Relaxed structures: LaCd4

Shear strain was applied to LaCd4 between [100] and [001]. The strain is the decrease of the right angle between them, in hundredths of a radian. Only the atoms relaxed in the strained cells.

LaCd4 (I4/mmm), unstable to distortion according to a learned potential, relaxed in PBEsol (GPAW):
{"group": "I4/mmm", "cell": {"a": 4.448, "c": 12.367}, "sites": [["Cd", "4d", 0, 0.5, 0.25], ["Cd", "4e", 0, 0, 0.3907], ["La", "2a", 0, 0, 0]]}

LaCd4 (I4/mmm), unstable to distortion according to a learned potential, relaxed in LDA (CP2K):
{"group": "I4/mmm", "cell": {"a": 4.438, "c": 12.292}, "sites": [["Cd", "4d", 0, 0.5, 0.25], ["Cd", "4e", 0, 0, 0.3906], ["La", "2a", 0, 0, 0]]}

LaCd4 (I4/mmm), +1.8% shear strain between [100] and [001], relaxed in r2SCAN (VASP):
{"group": "C2/m", "cell": {"a": 13.141, "b": 4.543, "c": 4.543, "beta": 109.19}, "sites": [["Cd", "4i", 0.1102, 0, 0.6103], ["Cd", "4i", 0.25, 0.5, 0.7541], ["La", "2b", 0, 0.5, 0]]}

LaCd4 (I4/mmm), +1.8% shear strain between [100] and [001], relaxed in PBEsol (GPAW):
{"group": "C2/m", "cell": {"a": 13.071, "b": 4.447, "c": 4.448, "beta": 108.86}, "sites": [["Cd", "4i", 0.1093, 0, 0.61], ["Cd", "4i", 0.25, 0.5, 0.7535], ["La", "2b", 0, 0.5, 0]]}

LaCd4 (I4/mmm), +1.8% shear strain between [100] and [001], relaxed in LDA (CP2K):
{"group": "C2/m", "cell": {"a": 12.939, "b": 4.452, "c": 4.452, "beta": 109.09}, "sites": [["Cd", "4i", 0.1098, 0.5, 0.6103], ["Cd", "4i", 0.25, 0, 0.7539], ["La", "2a", 0, 0, 0]]}

LaCd4 (I4/mmm), +3.6% shear strain between [100] and [001], relaxed in r2SCAN (VASP):
{"group": "C2/m", "cell": {"a": 13.065, "b": 4.543, "c": 4.544, "beta": 108.27}, "sites": [["Cd", "4i", 0.1102, 0, 0.6106], ["Cd", "4i", 0.25, 0.5, 0.7582], ["La", "2b", 0, 0.5, 0]]}

LaCd4 (I4/mmm), +3.6% shear strain between [100] and [001], relaxed in PBEsol (GPAW):
{"group": "C2/m", "cell": {"a": 12.996, "b": 4.447, "c": 4.448, "beta": 107.94}, "sites": [["Cd", "4i", 0.1093, 0, 0.6105], ["Cd", "4i", 0.25, 0.5, 0.7572], ["La", "2b", 0, 0.5, 0]]}

LaCd4 (I4/mmm), +3.6% shear strain between [100] and [001], relaxed in LDA (CP2K):
{"group": "C2/m", "cell": {"a": 12.864, "b": 4.452, "c": 4.453, "beta": 108.17}, "sites": [["Cd", "4i", 0.1098, 0.5, 0.6107], ["Cd", "4i", 0.25, 0, 0.7577], ["La", "2a", 0, 0, 0]]}

LaCd4 (I4/mmm), +5.4% shear strain between [100] and [001], relaxed in r2SCAN (VASP):
{"group": "C2/m", "cell": {"a": 12.99, "b": 4.543, "c": 4.544, "beta": 107.35}, "sites": [["Cd", "4i", 0.1102, 0, 0.6108], ["Cd", "4i", 0.2499, 0.5, 0.7621], ["La", "2b", 0, 0.5, 0]]}

LaCd4 (I4/mmm), +5.4% shear strain between [100] and [001], relaxed in PBEsol (GPAW):
{"group": "C2/m", "cell": {"a": 12.923, "b": 4.447, "c": 4.449, "beta": 107.01}, "sites": [["Cd", "4i", 0.1093, 0, 0.6109], ["Cd", "4i", 0.2499, 0.5, 0.761], ["La", "2b", 0, 0.5, 0]]}

LaCd4 (I4/mmm), +5.4% shear strain between [100] and [001], relaxed in LDA (CP2K):
{"group": "C2/m", "cell": {"a": 12.791, "b": 4.452, "c": 4.454, "beta": 107.25}, "sites": [["Cd", "4i", 0.1098, 0.5, 0.6112], ["Cd", "4i", 0.25, 0, 0.7615], ["La", "2a", 0, 0, 0]]}
